Relaxed structures: NiCu

In NiCu, every Ni atom was replaced by Ti, Ir or Au. Each began in the structure of NiCu, and the atoms and the lattice relaxed within its symmetry.

TiCu (P4/mmm), relaxed in LDA (SIESTA):
{"group": "P4/mmm", "cell": {"a": 2.638, "c": 3.775}, "sites": [["Cu", "1d", 0.5, 0.5, 0.5], ["Ti", "1a", 0, 0, 0]]}

AuCu (P4/mmm), held on the lattice of NiCu, relaxed in LDA (SIESTA):
{"group": "P4/mmm", "cell": {"a": 2.434, "c": 3.508}, "sites": [["Au", "1a", 0, 0, 0], ["Cu", "1d", 0.5, 0.5, 0.5]]}
